Relaxed structures: FeCo5Ga2

In FeCo5Ga2, one Ga atom in 8 was replaced by Li, Al or Ge. All runs used one cell of 32 atoms, in which the atoms and the lattice relaxed.

Li substituting for Ga in FeCo5Ga2 (I4/mmm), 1 in 8, spin-polarized, relaxed in r2SCAN:
{"group": "I4mm", "cell": {"a": 5.697, "c": 22.686}, "sites": [["Co", "2a", 0, 0, 0.0012], ["Co", "2a", 0, 0, 0.5003], ["Co", "4b", 0, 0.5, 0.249], ["Co", "8c", 0.2492, 0.2492, 0.6912], ["Co", "8c", 0.2493, 0.2493, 0.5588], ["Co", "8c", 0.2496, 0.2496, 0.9404], ["Co", "8c", 0.2497, 0.2497, 0.3097], ["Fe", "2a", 0, 0, 0.2496], ["Fe", "2a", 0, 0, 0.7503], ["Fe", "4b", 0, 0.5, 0.0002], ["Ga", "2a", 0, 0, 0.3751], ["Ga", "2a", 0, 0, 0.6251], ["Ga", "2a", 0, 0, 0.8749], ["Ga", "4b", 0, 0.5, 0.1248], ["Ga", "4b", 0, 0.5, 0.375], ["Li", "2a", 0, 0, 0.1249]]}

Li substituting for Ga in FeCo5Ga2 (I4/mmm), 1 in 8, spin-polarized, relaxed in PBEsol:
{"group": "I4mm", "cell": {"a": 5.589, "c": 22.738}, "sites": [["Co", "2a", 0, 0, 0.0018], ["Co", "2a", 0, 0, 0.5001], ["Co", "4b", 0, 0.5, 0.2491], ["Co", "8c", 0.2489, 0.2489, 0.9395], ["Co", "8c", 0.2491, 0.2491, 0.5599], ["Co", "8c", 0.2494, 0.2494, 0.3105], ["Co", "8c", 0.25, 0.25, 0.6901], ["Fe", "2a", 0, 0, 0.2492], ["Fe", "2a", 0, 0, 0.7499], ["Fe", "4b", 0, 0.5, 0.0005], ["Ga", "2a", 0, 0, 0.3754], ["Ga", "2a", 0, 0, 0.6252], ["Ga", "2a", 0, 0, 0.8747], ["Ga", "4b", 0, 0.5, 0.125], ["Ga", "4b", 0, 0.5, 0.3749], ["Li", "2a", 0, 0, 0.1247]]}

Al substituting for Ga in FeCo5Ga2 (I4/mmm), 1 in 8, spin-polarized, relaxed in r2SCAN:
{"group": "I4mm", "cell": {"a": 5.708, "c": 22.714}, "sites": [["Al", "2a", 0, 0, 0.125], ["Co", "2a", 0, 0, 0.0002], ["Co", "2a", 0, 0, 0.4998], ["Co", "4b", 0, 0.5, 0.25], ["Co", "8c", 0.2497, 0.2497, 0.0595], ["Co", "8c", 0.2498, 0.2498, 0.1905], ["Co", "8c", 0.2499, 0.2499, 0.9406], ["Co", "8c", 0.25, 0.25, 0.8094], ["Fe", "2a", 0, 0, 0.2497], ["Fe", "2a", 0, 0, 0.7502], ["Fe", "4b", 0, 0.5, 0.0001], ["Ga", "2a", 0, 0, 0.3749], ["Ga", "2a", 0, 0, 0.625], ["Ga", "2a", 0, 0, 0.8751], ["Ga", "4b", 0, 0.5, 0.125], ["Ga", "4b", 0, 0.5, 0.375]]}

Al substituting for Ga in FeCo5Ga2 (I4/mmm), 1 in 8, spin-polarized, relaxed in PBEsol:
{"group": "I4mm", "cell": {"a": 5.608, "c": 22.676}, "sites": [["Al", "2a", 0, 0, 0.1247], ["Co", "2a", 0, 0, 0.0007], ["Co", "2a", 0, 0, 0.4995], ["Co", "4b", 0, 0.5, 0.2499], ["Co", "8c", 0.2494, 0.2494, 0.5606], ["Co", "8c", 0.2494, 0.2494, 0.9394], ["Co", "8c", 0.2497, 0.2497, 0.3106], ["Co", "8c", 0.2498, 0.2498, 0.1894], ["Fe", "2a", 0, 0, 0.2496], ["Fe", "2a", 0, 0, 0.7502], ["Fe", "4b", 0, 0.5, 0.0001], ["Ga", "2a", 0, 0, 0.3752], ["Ga", "2a", 0, 0, 0.6251], ["Ga", "2a", 0, 0, 0.8749], ["Ga", "4b", 0, 0.5, 0.125], ["Ga", "4b", 0, 0.5, 0.375]]}

Ge substituting for Ga in FeCo5Ga2 (I4/mmm), 1 in 8, spin-polarized, relaxed in r2SCAN:
{"group": "I4mm", "cell": {"a": 5.721, "c": 22.614}, "sites": [["Co", "2a", 0, 0, 0.5004], ["Co", "2a", 0, 0, 0.9989], ["Co", "4b", 0, 0.5, 0.2501], ["Co", "8c", 0.2478, 0.2478, 0.1899], ["Co", "8c", 0.2486, 0.2486, 0.4404], ["Co", "8c", 0.2489, 0.2489, 0.0605], ["Co", "8c", 0.2493, 0.2493, 0.8092], ["Fe", "2a", 0, 0, 0.2504], ["Fe", "2a", 0, 0, 0.7493], ["Fe", "4b", 0, 0.5, 0.0002], ["Ga", "2a", 0, 0, 0.3749], ["Ga", "2a", 0, 0, 0.6251], ["Ga", "2a", 0, 0, 0.8762], ["Ga", "4b", 0, 0.5, 0.1249], ["Ga", "4b", 0, 0.5, 0.3752], ["Ge", "2a", 0, 0, 0.1237]]}

Ge substituting for Ga in FeCo5Ga2 (I4/mmm), 1 in 8, spin-polarized, relaxed in PBEsol:
{"group": "I4mm", "cell": {"a": 5.624, "c": 22.564}, "sites": [["Co", "2a", 0, 0, 0.501], ["Co", "2a", 0, 0, 0.9984], ["Co", "4b", 0, 0.5, 0.25], ["Co", "8c", 0.2465, 0.2465, 0.0615], ["Co", "8c", 0.2476, 0.2476, 0.1885], ["Co", "8c", 0.2484, 0.2484, 0.4396], ["Co", "8c", 0.2487, 0.2487, 0.8105], ["Fe", "2a", 0, 0, 0.2509], ["Fe", "2a", 0, 0, 0.7493], ["Fe", "4b", 0, 0.5, 0], ["Ga", "2a", 0, 0, 0.3745], ["Ga", "2a", 0, 0, 0.6246], ["Ga", "2a", 0, 0, 0.8756], ["Ga", "4b", 0, 0.5, 0.1251], ["Ga", "4b", 0, 0.5, 0.375], ["Ge", "2a", 0, 0, 0.1252]]}
